BiBPAs (R3m)

This crystal was built from InAlPAs (R3m; itself made from AlP by substitution) by replacing Al by B, then replacing In by Tl, then replacing Tl by Bi.

The DFT code relaxed the cell in PBEsol, with the DFT code's soft PAW datasets, plane waves to 420 eV, Gaussian smearing of 0.1 eV. A copy was also relaxed with the machine-learned potential PET-OMAD-S and r2SCAN.

Computing times, on virtual CPUs of a shared Intel Xeon (Granite Rapids) server
Method | k-points | One run
PBEsol | 12×12×12 | 2.2 min on 1 CPU
r2SCAN | 12×12×12 | 2 min on 1 CPU
PET-OMAD-S | n/a | under 1 s on 1 CPU
One run is the wall time to compute the 4-atom cell from scratch, at fixed geometry with those k-points, plus any analysis of its bands, orbitals and charges, which differs between methods.

The cell's proportions changed by 24% as it relaxed. A machine-learned potential finds that this structure, once disturbed, distorts and gains at least 38 meV per atom. The density of states is a broadened average over interpolated bands, and can be 20% or more from the value at the Fermi level itself. The formation energy's elemental references include orthorhombic P.

The crystal is trigonal (R3m). Its primitive cell in extended XYZ format, in Å:
4
Lattice="6.9353 3.3905 1.7741 7.9067 0.4752 0 6.9353 3.3905 -1.7741" pbc="T T T"
B 10.687 3.561 0
P 8.856 2.951 0
As 18.562 6.185 0
Bi 0.005 0.002 0

Property | Method and value
Formation energy (eV/atom) | PBEsol gives 0.317, PET-OMAD-S gives 0.290, r2SCAN gives 0.307
Volume per atom (Å³) | PBEsol gives 20.86, PET-OMAD-S gives 21.25, r2SCAN gives 22.30
Density of states at E_F (states/eV per atom) | PBEsol gives 0.36, r2SCAN gives 0.17
Highest phonon at Γ (cm⁻¹) | PBEsol gives 581, PET-OMAD-S gives 621

It has no band gap in PBEsol, and the states at the Fermi level are mainly P p, As p and Bi p.

At 0 K, PBEsol finds no imaginary vibration at the zone centre, though PET-OMAD-S finds almost no stiffness against one strain. In PBEsol it is unstable against its elements.